Relaxed structures: Sr4GeTeI2

A uniaxial stress strained Sr4GeTeI2 along [100]. Positive strain is tensile. Indices refer to the conventional cell of the ordered crystal (P2/m). On the hexagonal axes of the simpler crystal in which Ge and Te aren't told apart, [100] is of the type <10-10>. The atoms and the rest of the lattice relaxed, so that the only stress is the imposed one.

Sr4GeTeI2 (P2/m), relaxed in PBEsol+D3(BJ) (GPAW):
{"group": "P2/m", "cell": {"a": 8.014, "b": 4.578, "c": 8.061, "beta": 109.19}, "sites": [["Ge", "1a", 0, 0, 0], ["I", "1e", 0.5, 0.5, 0], ["I", "1g", 0.5, 0, 0.5], ["Sr", "2m", 0.2162, 0, 0.7599], ["Sr", "2n", 0.2118, 0.5, 0.2214], ["Te", "1f", 0, 0.5, 0.5]]}

Sr4GeTeI2 (P2/m), relaxed in r2SCAN-L (VASP):
{"group": "P2/m", "cell": {"a": 8.273, "b": 4.721, "c": 8.34, "beta": 109.23}, "sites": [["Ge", "1a", 0, 0, 0], ["I", "1f", 0, 0.5, 0.5], ["I", "1g", 0.5, 0, 0.5], ["Sr", "2m", 0.2383, 0, 0.7927], ["Sr", "2n", 0.2156, 0.5, 0.2039], ["Te", "1e", 0.5, 0.5, 0]]}

Sr4GeTeI2 (P2/m), relaxed in HISS (our DFT code):
{"group": "P2/m", "cell": {"a": 8.306, "b": 4.751, "c": 8.364, "beta": 109.3}, "sites": [["Ge", "1a", 0, 0, 0], ["I", "1f", 0, 0.5, 0.5], ["I", "1g", 0.5, 0, 0.5], ["Sr", "2m", 0.2388, 0, 0.7936], ["Sr", "2n", 0.2149, 0.5, 0.2029], ["Te", "1e", 0.5, 0.5, 0]]}

Sr4GeTeI2 (P2/m), relaxed in rev-vdW-DF2 (CP2K):
{"group": "P2/m", "cell": {"a": 8.272, "b": 4.73, "c": 8.329, "beta": 109.2}, "sites": [["Ge", "1a", 0, 0, 0], ["I", "1f", 0, 0.5, 0.5], ["I", "1g", 0.5, 0, 0.5], ["Sr", "2m", 0.2388, 0, 0.7906], ["Sr", "2n", 0.2168, 0.5, 0.2057], ["Te", "1e", 0.5, 0.5, 0]]}

Sr4GeTeI2 (P2/m), -3% uniaxial strain along [100], relaxed in r2SCAN (our DFT code):
{"group": "P2/m", "cell": {"a": 8.055, "b": 4.778, "c": 8.423, "beta": 108.83}, "sites": [["Ge", "1a", 0, 0, 0], ["I", "1f", 0, 0.5, 0.5], ["I", "1g", 0.5, 0, 0.5], ["Sr", "2m", 0.2414, 0, 0.791], ["Sr", "2n", 0.2145, 0.5, 0.2029], ["Te", "1e", 0.5, 0.5, 0]]}

Sr4GeTeI2 (P2/m), -3% uniaxial strain along [100], relaxed in PBEsol (our DFT code):
{"group": "P2/m", "cell": {"a": 7.933, "b": 4.71, "c": 8.281, "beta": 108.98}, "sites": [["Ge", "1a", 0, 0, 0], ["I", "1f", 0, 0.5, 0.5], ["I", "1g", 0.5, 0, 0.5], ["Sr", "2m", 0.2419, 0, 0.7882], ["Sr", "2n", 0.2165, 0.5, 0.2055], ["Te", "1e", 0.5, 0.5, 0]]}

Sr4GeTeI2 (P2/m), -3% uniaxial strain along [100], relaxed in PBEsol+D3(BJ) (GPAW):
{"group": "P2/m", "cell": {"a": 7.819, "b": 4.621, "c": 8.101, "beta": 109.19}, "sites": [["Ge", "1a", 0, 0, 0], ["I", "1f", 0, 0.5, 0.5], ["I", "1g", 0.5, 0, 0.5], ["Sr", "2m", 0.2421, 0, 0.7831], ["Sr", "2n", 0.2208, 0.5, 0.211], ["Te", "1e", 0.5, 0.5, 0]]}

Sr4GeTeI2 (P2/m), -3% uniaxial strain along [100], relaxed in r2SCAN-L (VASP):
{"group": "P2/m", "cell": {"a": 8.025, "b": 4.756, "c": 8.392, "beta": 108.83}, "sites": [["Ge", "1a", 0, 0, 0], ["I", "1f", 0, 0.5, 0.5], ["I", "1g", 0.5, 0, 0.5], ["Sr", "2m", 0.2414, 0, 0.7908], ["Sr", "2n", 0.2147, 0.5, 0.2031], ["Te", "1e", 0.5, 0.5, 0]]}

Sr4GeTeI2 (P2/m), -3% uniaxial strain along [100], relaxed in HISS (our DFT code):
{"group": "P2/m", "cell": {"a": 8.057, "b": 4.785, "c": 8.413, "beta": 108.8}, "sites": [["Ge", "1a", 0, 0, 0], ["I", "1f", 0, 0.5, 0.5], ["I", "1g", 0.5, 0, 0.5], ["Sr", "2m", 0.2421, 0, 0.7917], ["Sr", "2n", 0.2138, 0.5, 0.2019], ["Te", "1e", 0.5, 0.5, 0]]}

Sr4GeTeI2 (P2/m), -3% uniaxial strain along [100], relaxed in HSE06 (VASP):
{"group": "P2/m", "cell": {"a": 8.07, "b": 4.79, "c": 8.449, "beta": 108.77}, "sites": [["Ge", "1a", 0, 0, 0], ["I", "1f", 0, 0.5, 0.5], ["I", "1g", 0.5, 0, 0.5], ["Sr", "2m", 0.2421, 0, 0.7921], ["Sr", "2n", 0.2139, 0.5, 0.2018], ["Te", "1e", 0.5, 0.5, 0]]}

Sr4GeTeI2 (P2/m), -3% uniaxial strain along [100], relaxed in rev-vdW-DF2 (CP2K):
{"group": "P2/m", "cell": {"a": 8.024, "b": 4.764, "c": 8.398, "beta": 108.98}, "sites": [["Ge", "1a", 0, 0, 0], ["I", "1f", 0, 0.5, 0.5], ["I", "1g", 0.5, 0, 0.5], ["Sr", "2m", 0.2412, 0, 0.7891], ["Sr", "2n", 0.2164, 0.5, 0.205], ["Te", "1e", 0.5, 0.5, 0]]}

Sr4GeTeI2 (P2/m), -1.5% uniaxial strain along [100], relaxed in r2SCAN (our DFT code):
{"group": "P2/m", "cell": {"a": 8.179, "b": 4.76, "c": 8.394, "beta": 108.99}, "sites": [["Ge", "1a", 0, 0, 0], ["I", "1f", 0, 0.5, 0.5], ["I", "1g", 0.5, 0, 0.5], ["Sr", "2m", 0.2399, 0, 0.7918], ["Sr", "2n", 0.2149, 0.5, 0.2032], ["Te", "1e", 0.5, 0.5, 0]]}

Sr4GeTeI2 (P2/m), -1.5% uniaxial strain along [100], relaxed in PBEsol (our DFT code):
{"group": "P2/m", "cell": {"a": 8.055, "b": 4.691, "c": 8.245, "beta": 109.07}, "sites": [["Ge", "1a", 0, 0, 0], ["I", "1f", 0, 0.5, 0.5], ["I", "1g", 0.5, 0, 0.5], ["Sr", "2m", 0.2405, 0, 0.7888], ["Sr", "2n", 0.2168, 0.5, 0.2058], ["Te", "1e", 0.5, 0.5, 0]]}

Sr4GeTeI2 (P2/m), -1.5% uniaxial strain along [100], relaxed in PBEsol+D3(BJ) (GPAW):
{"group": "P2/m", "cell": {"a": 7.94, "b": 4.598, "c": 8.056, "beta": 109.16}, "sites": [["Ge", "1a", 0, 0, 0], ["I", "1f", 0, 0.5, 0.5], ["I", "1g", 0.5, 0, 0.5], ["Sr", "2m", 0.2411, 0, 0.7834], ["Sr", "2n", 0.2211, 0.5, 0.2114], ["Te", "1e", 0.5, 0.5, 0]]}

Sr4GeTeI2 (P2/m), -1.5% uniaxial strain along [100], relaxed in r2SCAN-L (VASP):
{"group": "P2/m", "cell": {"a": 8.149, "b": 4.737, "c": 8.364, "beta": 108.97}, "sites": [["Ge", "1a", 0, 0, 0], ["I", "1f", 0, 0.5, 0.5], ["I", "1g", 0.5, 0, 0.5], ["Sr", "2m", 0.2399, 0, 0.7916], ["Sr", "2n", 0.2151, 0.5, 0.2034], ["Te", "1e", 0.5, 0.5, 0]]}

Sr4GeTeI2 (P2/m), -1.5% uniaxial strain along [100], relaxed in HISS (our DFT code):
{"group": "P2/m", "cell": {"a": 8.182, "b": 4.767, "c": 8.385, "beta": 108.99}, "sites": [["Ge", "1a", 0, 0, 0], ["I", "1f", 0, 0.5, 0.5], ["I", "1g", 0.5, 0, 0.5], ["Sr", "2m", 0.2405, 0, 0.7925], ["Sr", "2n", 0.2143, 0.5, 0.2023], ["Te", "1e", 0.5, 0.5, 0]]}

Sr4GeTeI2 (P2/m), -1.5% uniaxial strain along [100], relaxed in HSE06 (VASP):
{"group": "P2/m", "cell": {"a": 8.195, "b": 4.771, "c": 8.422, "beta": 108.97}, "sites": [["Ge", "1a", 0, 0, 0], ["I", "1f", 0, 0.5, 0.5], ["I", "1g", 0.5, 0, 0.5], ["Sr", "2m", 0.2405, 0, 0.7929], ["Sr", "2n", 0.2144, 0.5, 0.2022], ["Te", "1e", 0.5, 0.5, 0]]}

Sr4GeTeI2 (P2/m), -1.5% uniaxial strain along [100], relaxed in rev-vdW-DF2 (CP2K):
{"group": "P2/m", "cell": {"a": 8.148, "b": 4.746, "c": 8.362, "beta": 109.05}, "sites": [["Ge", "1a", 0, 0, 0], ["I", "1f", 0, 0.5, 0.5], ["I", "1g", 0.5, 0, 0.5], ["Sr", "2m", 0.24, 0, 0.7898], ["Sr", "2n", 0.2166, 0.5, 0.2053], ["Te", "1e", 0.5, 0.5, 0]]}

Sr4GeTeI2 (P2/m), +1.5% uniaxial strain along [100], relaxed in r2SCAN (our DFT code):
{"group": "P2/m", "cell": {"a": 8.353, "b": 4.729, "c": 8.428, "beta": 109.61}, "sites": [["Ge", "1a", 0, 0, 0], ["I", "1e", 0.5, 0.5, 0], ["I", "1g", 0.5, 0, 0.5], ["Sr", "2m", 0.2058, 0, 0.7633], ["Sr", "2n", 0.2045, 0.5, 0.216], ["Te", "1f", 0, 0.5, 0.5]]}

Sr4GeTeI2 (P2/m), +1.5% uniaxial strain along [100], relaxed in PBEsol (our DFT code):
{"group": "P2/m", "cell": {"a": 8.187, "b": 4.658, "c": 8.301, "beta": 109.49}, "sites": [["Ge", "1a", 0, 0, 0], ["I", "1e", 0.5, 0.5, 0], ["I", "1g", 0.5, 0, 0.5], ["Sr", "2m", 0.2093, 0, 0.7622], ["Sr", "2n", 0.207, 0.5, 0.2177], ["Te", "1f", 0, 0.5, 0.5]]}

Sr4GeTeI2 (P2/m), +1.5% uniaxial strain along [100], relaxed in PBEsol+D3(BJ) (GPAW):
{"group": "P2/m", "cell": {"a": 7.975, "b": 4.562, "c": 8.182, "beta": 109.3}, "sites": [["Ge", "1a", 0, 0, 0], ["I", "1e", 0.5, 0.5, 0], ["I", "1g", 0.5, 0, 0.5], ["Sr", "2m", 0.2156, 0, 0.7608], ["Sr", "2n", 0.2124, 0.5, 0.2217], ["Te", "1f", 0, 0.5, 0.5]]}

Sr4GeTeI2 (P2/m), +1.5% uniaxial strain along [100], relaxed in r2SCAN-L (VASP):
{"group": "P2/m", "cell": {"a": 8.322, "b": 4.706, "c": 8.397, "beta": 109.59}, "sites": [["Ge", "1a", 0, 0, 0], ["I", "1e", 0.5, 0.5, 0], ["I", "1g", 0.5, 0, 0.5], ["Sr", "2m", 0.206, 0, 0.7632], ["Sr", "2n", 0.2046, 0.5, 0.2162], ["Te", "1f", 0, 0.5, 0.5]]}

Sr4GeTeI2 (P2/m), +1.5% uniaxial strain along [100], relaxed in HISS (our DFT code):
{"group": "P2/m", "cell": {"a": 8.351, "b": 4.736, "c": 8.431, "beta": 109.72}, "sites": [["Ge", "1a", 0, 0, 0], ["I", "1e", 0.5, 0.5, 0], ["I", "1g", 0.5, 0, 0.5], ["Sr", "2m", 0.2049, 0, 0.763], ["Sr", "2n", 0.2037, 0.5, 0.2156], ["Te", "1f", 0, 0.5, 0.5]]}

Sr4GeTeI2 (P2/m), +1.5% uniaxial strain along [100], relaxed in HSE06 (VASP):
{"group": "P2/m", "cell": {"a": 8.395, "b": 4.741, "c": 8.445, "beta": 109.73}, "sites": [["Ge", "1a", 0, 0, 0], ["I", "1e", 0.5, 0.5, 0], ["I", "1g", 0.5, 0, 0.5], ["Sr", "2m", 0.2044, 0, 0.7632], ["Sr", "2n", 0.2036, 0.5, 0.2159], ["Te", "1f", 0, 0.5, 0.5]]}

Sr4GeTeI2 (P2/m), +1.5% uniaxial strain along [100], relaxed in rev-vdW-DF2 (CP2K):
{"group": "P2/m", "cell": {"a": 8.301, "b": 4.716, "c": 8.396, "beta": 109.44}, "sites": [["Ge", "1a", 0, 0, 0], ["I", "1e", 0.5, 0.5, 0], ["I", "1g", 0.5, 0, 0.5], ["Sr", "2m", 0.2084, 0, 0.7624], ["Sr", "2n", 0.2063, 0.5, 0.2172], ["Te", "1f", 0, 0.5, 0.5]]}

Sr4GeTeI2 (P2/m), +3% uniaxial strain along [100], relaxed in r2SCAN (our DFT code):
{"group": "P2/m", "cell": {"a": 8.345, "b": 4.716, "c": 8.553, "beta": 110.09}, "sites": [["Ge", "1a", 0, 0, 0], ["I", "1e", 0.5, 0.5, 0], ["I", "1g", 0.5, 0, 0.5], ["Sr", "2m", 0.2041, 0, 0.765], ["Sr", "2n", 0.2054, 0.5, 0.2166], ["Te", "1f", 0, 0.5, 0.5]]}

Sr4GeTeI2 (P2/m), +3% uniaxial strain along [100], relaxed in PBEsol (our DFT code):
{"group": "P2/m", "cell": {"a": 8.169, "b": 4.643, "c": 8.423, "beta": 109.85}, "sites": [["Ge", "1a", 0, 0, 0], ["I", "1e", 0.5, 0.5, 0], ["I", "1g", 0.5, 0, 0.5], ["Sr", "2m", 0.2079, 0, 0.7637], ["Sr", "2n", 0.2079, 0.5, 0.2182], ["Te", "1f", 0, 0.5, 0.5]]}

Sr4GeTeI2 (P2/m), +3% uniaxial strain along [100], relaxed in PBEsol+D3(BJ) (GPAW):
{"group": "P2/m", "cell": {"a": 7.939, "b": 4.548, "c": 8.303, "beta": 109.48}, "sites": [["Ge", "1a", 0, 0, 0], ["I", "1e", 0.5, 0.5, 0], ["I", "1g", 0.5, 0, 0.5], ["Sr", "2m", 0.2148, 0, 0.7618], ["Sr", "2n", 0.213, 0.5, 0.2218], ["Te", "1f", 0, 0.5, 0.5]]}

Sr4GeTeI2 (P2/m), +3% uniaxial strain along [100], relaxed in r2SCAN-L (VASP):
{"group": "P2/m", "cell": {"a": 8.311, "b": 4.693, "c": 8.521, "beta": 110.05}, "sites": [["Ge", "1a", 0, 0, 0], ["I", "1e", 0.5, 0.5, 0], ["I", "1g", 0.5, 0, 0.5], ["Sr", "2m", 0.2044, 0, 0.7649], ["Sr", "2n", 0.2056, 0.5, 0.2167], ["Te", "1f", 0, 0.5, 0.5]]}

Sr4GeTeI2 (P2/m), +3% uniaxial strain along [100], relaxed in HISS (our DFT code):
{"group": "P2/m", "cell": {"a": 8.348, "b": 4.722, "c": 8.556, "beta": 110.27}, "sites": [["Ge", "1a", 0, 0, 0], ["I", "1e", 0.5, 0.5, 0], ["I", "1g", 0.5, 0, 0.5], ["Sr", "2m", 0.2031, 0, 0.765], ["Sr", "2n", 0.2048, 0.5, 0.2164], ["Te", "1f", 0, 0.5, 0.5]]}

Sr4GeTeI2 (P2/m), +3% uniaxial strain along [100], relaxed in HSE06 (VASP):
{"group": "P2/m", "cell": {"a": 8.387, "b": 4.727, "c": 8.57, "beta": 110.27}, "sites": [["Ge", "1a", 0, 0, 0], ["I", "1e", 0.5, 0.5, 0], ["I", "1g", 0.5, 0, 0.5], ["Sr", "2m", 0.2026, 0, 0.7651], ["Sr", "2n", 0.2048, 0.5, 0.2167], ["Te", "1f", 0, 0.5, 0.5]]}

Sr4GeTeI2 (P2/m), +3% uniaxial strain along [100], relaxed in rev-vdW-DF2 (CP2K):
{"group": "P2/m", "cell": {"a": 8.28, "b": 4.703, "c": 8.52, "beta": 109.78}, "sites": [["Ge", "1a", 0, 0, 0], ["I", "1e", 0.5, 0.5, 0], ["I", "1g", 0.5, 0, 0.5], ["Sr", "2m", 0.2071, 0, 0.7637], ["Sr", "2n", 0.2071, 0.5, 0.2175], ["Te", "1f", 0, 0.5, 0.5]]}

Sr4GeTeI2 (P2/m), +3% uniaxial strain along [100], other dimensions held, relaxed in r2SCAN (our DFT code):
{"group": "P2/m", "cell": {"a": 8.397, "b": 4.744, "c": 8.553, "beta": 109.79}, "sites": [["Ge", "1a", 0, 0, 0], ["I", "1e", 0.5, 0.5, 0], ["I", "1g", 0.5, 0, 0.5], ["Sr", "2m", 0.2035, 0, 0.7642], ["Sr", "2n", 0.204, 0.5, 0.2154], ["Te", "1f", 0, 0.5, 0.5]]}

Sr4GeTeI2 (P2/m), +3% uniaxial strain along [100], other dimensions held, relaxed in PBEsol (our DFT code):
{"group": "P2/m", "cell": {"a": 8.24, "b": 4.673, "c": 8.423, "beta": 109.78}, "sites": [["Ge", "1a", 0, 0, 0], ["I", "1e", 0.5, 0.5, 0], ["I", "1g", 0.5, 0, 0.5], ["Sr", "2m", 0.2067, 0, 0.7635], ["Sr", "2n", 0.2064, 0.5, 0.2172], ["Te", "1f", 0, 0.5, 0.5]]}

Sr4GeTeI2 (P2/m), +3% uniaxial strain along [100], other dimensions held, relaxed in PBEsol+D3(BJ) (GPAW):
{"group": "P2/m", "cell": {"a": 8.04, "b": 4.578, "c": 8.303, "beta": 109.74}, "sites": [["Ge", "1a", 0, 0, 0], ["I", "1e", 0.5, 0.5, 0], ["I", "1g", 0.5, 0, 0.5], ["Sr", "2m", 0.2125, 0, 0.7627], ["Sr", "2n", 0.2114, 0.5, 0.2212], ["Te", "1f", 0, 0.5, 0.5]]}

Sr4GeTeI2 (P2/m), +3% uniaxial strain along [100], other dimensions held, relaxed in r2SCAN-L (VASP):
{"group": "P2/m", "cell": {"a": 8.368, "b": 4.721, "c": 8.521, "beta": 109.76}, "sites": [["Ge", "1a", 0, 0, 0], ["I", "1e", 0.5, 0.5, 0], ["I", "1g", 0.5, 0, 0.5], ["Sr", "2m", 0.2037, 0, 0.7641], ["Sr", "2n", 0.2041, 0.5, 0.2155], ["Te", "1f", 0, 0.5, 0.5]]}

Sr4GeTeI2 (P2/m), +3% uniaxial strain along [100], other dimensions held, relaxed in HISS (our DFT code):
{"group": "P2/m", "cell": {"a": 8.392, "b": 4.75, "c": 8.556, "beta": 109.83}, "sites": [["Ge", "1a", 0, 0, 0], ["I", "1e", 0.5, 0.5, 0], ["I", "1g", 0.5, 0, 0.5], ["Sr", "2m", 0.2027, 0, 0.7637], ["Sr", "2n", 0.2032, 0.5, 0.2149], ["Te", "1f", 0, 0.5, 0.5]]}

Sr4GeTeI2 (P2/m), +3% uniaxial strain along [100], other dimensions held, relaxed in HSE06 (VASP):
{"group": "P2/m", "cell": {"a": 8.43, "b": 4.754, "c": 8.57, "beta": 109.8}, "sites": [["Ge", "1a", 0, 0, 0], ["I", "1e", 0.5, 0.5, 0], ["I", "1g", 0.5, 0, 0.5], ["Sr", "2m", 0.2023, 0, 0.7638], ["Sr", "2n", 0.2031, 0.5, 0.215], ["Te", "1f", 0, 0.5, 0.5]]}

Sr4GeTeI2 (P2/m), +3% uniaxial strain along [100], other dimensions held, relaxed in rev-vdW-DF2 (CP2K):
{"group": "P2/m", "cell": {"a": 8.357, "b": 4.73, "c": 8.52, "beta": 109.74}, "sites": [["Ge", "1a", 0, 0, 0], ["I", "1e", 0.5, 0.5, 0], ["I", "1g", 0.5, 0, 0.5], ["Sr", "2m", 0.206, 0, 0.7637], ["Sr", "2n", 0.2059, 0.5, 0.2171], ["Te", "1f", 0, 0.5, 0.5]]}
